Relaxed structures: Ba2AuSb

The crystal structure of Ba2AuSb was changed from Fm-3m to P4/mmm or Amm2. The composition was held, and the atoms and the lattice relaxed within each structure's symmetry.

Ba2AuSb (Fm-3m), relaxed in vdW-DF3-opt1 (Quantum ESPRESSO):
{"group": "Fm-3m", "cell": {"a": 8.139}, "sites": [["Au", "4a", 0, 0, 0], ["Ba", "8c", 0.25, 0.25, 0.25], ["Sb", "4b", 0, 0, 0.5]]}

Ba2AuSb (P4/mmm), relaxed in vdW-DF3-opt1 (Quantum ESPRESSO):
{"group": "P4/mmm", "cell": {"a": 5.711, "c": 4.146}, "sites": [["Au", "1a", 0, 0, 0], ["Ba", "2e", 0, 0.5, 0.5], ["Sb", "1c", 0.5, 0.5, 0]]}

Ba2AuSb (Amm2), relaxed in PBEsol (Quantum ESPRESSO):
{"group": "Amm2", "cell": {"a": 4.838, "b": 4.67, "c": 12.406}, "sites": [["Au", "2a", 0, 0, 0.7167], ["Ba", "2a", 0, 0, 0.998], ["Ba", "2b", 0.5, 0, 0.2733], ["Sb", "2b", 0.5, 0, 0.5628]]}

Ba2AuSb (Amm2), relaxed in vdW-DF3-opt1 (Quantum ESPRESSO):
{"group": "Amm2", "cell": {"a": 4.938, "b": 4.625, "c": 12.428}, "sites": [["Au", "2a", 0, 0, 0.7228], ["Ba", "2a", 0, 0, 0.9995], ["Ba", "2b", 0.5, 0, 0.271], ["Sb", "2b", 0.5, 0, 0.5575]]}
